Crystal record: WMoVC3 (P-6)

This crystal was built from WMoCrC3 (P-6; itself made from WC by substitution) by replacing Cr by V.

r2SCAN: meta-GGA DFT (our DFT code), gave the structure
HSE06: hybrid DFT (our DFT code), relaxed for itself
PBEsol: plane-wave DFT (our DFT code), relaxed for itself

Computing times, on virtual CPUs of a shared AMD EPYC server
Method | k-points | One run
r2SCAN (our DFT code) | 9×9×14 | 46 s on 1 CPU
PBEsol (our DFT code) | 9×9×14 | 35 s on 1 CPU
revTPSS (VASP) | 9×9×14 | not given
HSE06 (our DFT code) | 7×7×11 | 34 s on 4 CPUs
RPA@r2SCAN (VASP) | n/a | not given
One run is the wall time to compute the 6-atom cell from scratch, at fixed geometry with those k-points, plus any analysis of its bands, orbitals and charges, which differs between methods. The RPA's time for a cell covers about twenty starts of its program, on the primitive cell and several k-meshes, which count as one run.

The formation energy's elemental references include diamond-cubic C. HSE06 tends to make a metal's bands too wide and its moments too large, so a GGA is often nearer to measurement. The density of states is a broadened average over interpolated bands, and can be 20% or more from the value at the Fermi level itself.

The crystal is hexagonal (P-6). Its primitive cell in JSON:
{"lattice_angstrom": [[4.988, 0.0, 0.0], [-2.494, 4.3198, 0.0], [0.0, 0.0, 2.7832]], "species": ["C", "C", "C", "V", "Mo", "W"], "fractional": [[0.3352, 0.9952, 0.5], [0.66, 0.6648, 0.5], [0.0048, 0.34, 0.5], [0.3333, 0.6667, 0.0], [0.0, 0.0, 0.0], [0.6667, 0.3333, 0.0]]}

Property | r2SCAN | HSE06 | PBEsol
Formation energy (eV/atom) | −0.195 | −0.160 | −0.200
Volume per atom (Å³) | 10.00 | 9.80 | 9.83
Bulk modulus (GPa) | n/a | n/a | 355
Density of states at E_F (states/eV per atom) | 0.46 | 0.35 | 0.48
Shear modulus (GPa) | n/a | n/a | 223
Debye temperature from elasticity (K) | n/a | n/a | 716

It has no band gap in r2SCAN, and the states at the Fermi level are mainly V d, C p and Mo d. It has none in HSE06 either.

At 0 K, r2SCAN finds no imaginary vibration at the zone centre. The RPA's numerical error is about 5 meV per atom in a crystal with a clear gap and 15 in one without, or at times three times that, so it doesn't resolve smaller differences. In RPA@r2SCAN (VASP), at the r2SCAN geometry, this crystal's formation energy from the elements is −0.140 eV/atom.